Relaxed structures: Sc2AsPSe8

In Sc2AsPSe8, every Sc atom was replaced by Al, Y or Bi. Each began in the structure of Sc2AsPSe8, and the atoms and the lattice relaxed within its symmetry.

Sc2AsPSe8 (C2), relaxed in vdW-DF3-opt2 (Quantum ESPRESSO):
{"group": "C2", "cell": {"a": 9.953, "b": 7.766, "c": 7.771, "beta": 91.86}, "sites": [["As", "2b", 0, 0.3813, 0.5], ["P", "2a", 0, 0.6272, 0], ["Sc", "4c", 0.2485, 0.2542, 0.2512], ["Se", "4c", 0.0087, 0.1837, 0.7357], ["Se", "4c", 0.012, 0.8022, 0.2286], ["Se", "4c", 0.1983, 0.4859, 0.9733], ["Se", "4c", 0.2187, 0.5198, 0.4785]]}

Sc2AsPSe8 (C2), relaxed in LDA (VASP):
{"group": "C2", "cell": {"a": 9.727, "b": 7.618, "c": 7.643, "beta": 91.77}, "sites": [["As", "2b", 0, 0.383, 0.5], ["P", "2a", 0, 0.6267, 0], ["Sc", "4c", 0.2477, 0.2528, 0.251], ["Se", "4c", 0.0124, 0.1811, 0.7351], ["Se", "4c", 0.0137, 0.8055, 0.2291], ["Se", "4c", 0.1997, 0.4819, 0.9707], ["Se", "4c", 0.2199, 0.5238, 0.4739]]}

Sc2AsPSe8 (C2), relaxed in r2SCAN+D3(BJ) (our DFT code):
{"group": "C2", "cell": {"a": 9.944, "b": 7.809, "c": 7.825, "beta": 91.86}, "sites": [["As", "2b", 0, 0.3756, 0.5], ["P", "2a", 0, 0.6296, 0], ["Sc", "4c", 0.2493, 0.2544, 0.2495], ["Se", "4c", 0.007, 0.1888, 0.732], ["Se", "4c", 0.01, 0.7987, 0.2248], ["Se", "4c", 0.1966, 0.4923, 0.9798], ["Se", "4c", 0.2117, 0.5132, 0.4836]]}

Sc2AsPSe8 (C2), relaxed in HSE06+D3(BJ) (our DFT code):
{"group": "C2", "cell": {"a": 9.735, "b": 7.739, "c": 7.675, "beta": 92.39}, "sites": [["As", "2b", 0, 0.3771, 0.5], ["P", "2a", 0, 0.6286, 0], ["Sc", "4c", 0.2492, 0.2538, 0.2488], ["Se", "4c", 0.0112, 0.1893, 0.735], ["Se", "4c", 0.0136, 0.7988, 0.2278], ["Se", "4c", 0.1992, 0.4904, 0.9783], ["Se", "4c", 0.2141, 0.5148, 0.4817]]}

Al2AsPSe8 (started in C2), relaxed in r2SCAN+D3(BJ) (our DFT code) (doubtful: it relaxed to a cell whose proportions differ from the given one's by over 8%):
12
Lattice="6.1869 -0.4668 0.5435 0.7672 8.3432 -0.9891 0.4356 0.6566 6.1789" pbc="T T T"
Se 2.325 6.082 1.189
Se 5.201 3.732 1.489
Se 1.781 1.987 1.621
Se 4.772 0.069 2.015
Al 2.939 4.012 2.231
P 5.829 1.924 2.607
As 1.844 6.616 3.414
Se 2.872 8.595 4.112
Se 5.785 6.634 4.392
Se 2.582 4.688 4.507
Se 5.344 2.378 4.727
Al 5.993 0.405 5.952

Al2AsPSe8 (started in C2), relaxed in HSE06+D3(BJ) (our DFT code):
12
Lattice="6.1585 -0.5109 0.7499 0.6225 7.8851 -0.8349 0.6411 0.7045 6.1514" pbc="T T T"
Se 2.314 5.804 1.315
Se 5.259 3.542 1.61
Se 1.8 1.77 1.688
Se 4.698 -0.011 2.263
Al 2.995 3.755 2.331
P 5.845 1.79 2.816
As 1.866 6.297 3.544
Se 2.869 8.247 4.318
Se 2.679 4.399 4.613
Se 5.776 6.227 4.695
Se 5.42 2.37 4.907
Al 6.1 0.438 6.167

Al2AsPSe8 (started in C2), relaxed in LDA (CP2K):
12
Lattice="6.1757 -0.52 0.8911 0.5672 7.671 -0.7659 0.7817 0.726 6.1749" pbc="T T T"
Se 2.338 5.661 1.381
Se 5.326 3.446 1.621
Se 1.835 1.608 1.777
Se 4.617 -0.027 2.421
Al 3.061 3.616 2.371
P 5.88 1.737 2.945
As 1.944 6.147 3.663
Se 2.908 8.113 4.543
Se 2.873 4.232 4.686
Se 5.822 6.069 4.908
Se 5.553 2.44 5.052
Al 6.186 0.486 6.348

Y2AsPSe8 (C2), unstable to distortion according to a learned potential, relaxed in r2SCAN+D3(BJ) (our DFT code):
{"group": "C2", "cell": {"a": 9.552, "b": 6.988, "c": 9.593, "beta": 98.02}, "sites": [["As", "2b", 0, 0.402, 0.5], ["P", "2a", 0, 0.561, 0], ["Se", "4c", 0.0076, 0.1957, 0.3057], ["Se", "4c", 0.0447, 0.7297, 0.1991], ["Se", "4c", 0.1919, 0.3909, 0.9954], ["Se", "4c", 0.2291, 0.5468, 0.5616], ["Y", "4c", 0.2235, 0.9054, 0.7172]]}

Y2AsPSe8 (C2), unstable to distortion according to a learned potential, relaxed in HSE06+D3(BJ) (our DFT code):
{"group": "C2", "cell": {"a": 9.433, "b": 6.935, "c": 9.251, "beta": 96.85}, "sites": [["As", "2b", 0, 0.4024, 0.5], ["P", "2a", 0, 0.5622, 0], ["Se", "4c", 0.0105, 0.1926, 0.3016], ["Se", "4c", 0.0502, 0.7311, 0.2033], ["Se", "4c", 0.195, 0.3994, 0.9829], ["Se", "4c", 0.2321, 0.5427, 0.5654], ["Y", "4c", 0.2205, 0.902, 0.7207]]}

Bi2AsPSe8 (P1), relaxed in vdW-DF3-opt2 (Quantum ESPRESSO):
12
Lattice="6.0618 -0.9504 -0.96 0.4502 9.2669 -0.6011 -1.0826 1.1481 5.9049" pbc="T T T"
Se 4.916 3.639 0.177
Se 1.41 7.817 0.45
Se 3.943 0.222 1.146
Bi 2.432 4.824 1.14
P 5.36 1.933 1.591
Se 1.416 2.275 2.108
As 0.19 7.446 2.888
Se 4.03 6.345 3.008
Se 4.859 2.555 3.699
Se 1.345 5.681 4.033
Se 1.14 9.432 3.988
Bi 4.252 9.351 4.008

Al2AsPSe8 (P1), held on the lattice of Sc2AsPSe8, relaxed in rVV10 (our DFT code):
12
Lattice="6.3182 -0.7034 -0.691 0.5552 7.8268 -0.769 -0.8095 0.8621 6.2847" pbc="T T T"
Se 4.606 3.512 0.617
Se 4.486 -0.231 0.842
Se 1.646 6.09 1.069
P 5.437 1.667 1.634
Se 1.248 1.983 1.609
Al 2.561 4.002 1.994
As 0.761 6.323 3.327
Se 4.802 5.812 3.48
Se 4.677 2.094 3.741
Se 1.848 4.442 4.327
Al 5.653 7.951 4.347
Se 1.69 8.262 4.375

Al2AsPSe8 (P1), held on the lattice of Sc2AsPSe8, relaxed in r2SCAN+D3(BJ) (our DFT code):
12
Lattice="6.2506 -0.6818 -0.6561 0.5645 7.7677 -0.776 -0.773 0.8399 6.2181" pbc="T T T"
Se 4.546 3.493 0.67
Se 4.491 -0.218 0.829
Se 1.626 5.999 1.128
P 5.367 1.662 1.61
Se 1.205 2.001 1.56
Al 2.538 3.944 2.033
As 0.822 6.269 3.324
Se 4.857 5.815 3.432
Se 4.617 2.042 3.678
Se 1.793 4.395 4.295
Se 1.723 8.197 4.255
Al 5.124 0.153 5.072

Al2AsPSe8 (P1), held on the lattice of Sc2AsPSe8, relaxed in HSE06+D3(BJ) (our DFT code):
12
Lattice="6.1498 -0.6891 -0.6052 0.5284 7.6214 -0.7362 -0.7207 0.8459 6.1178" pbc="T T T"
Se 4.518 3.43 0.65
Se 4.375 -0.236 0.893
Se 1.59 5.87 1.102
Se 1.213 1.915 1.541
P 5.296 1.621 1.635
Al 2.553 3.851 2.047
As 0.793 6.161 3.276
Se 4.749 5.723 3.427
Se 4.555 2.054 3.679
Se 1.723 8.075 4.178
Se 1.734 4.299 4.272
Al 5.095 0.173 5.082
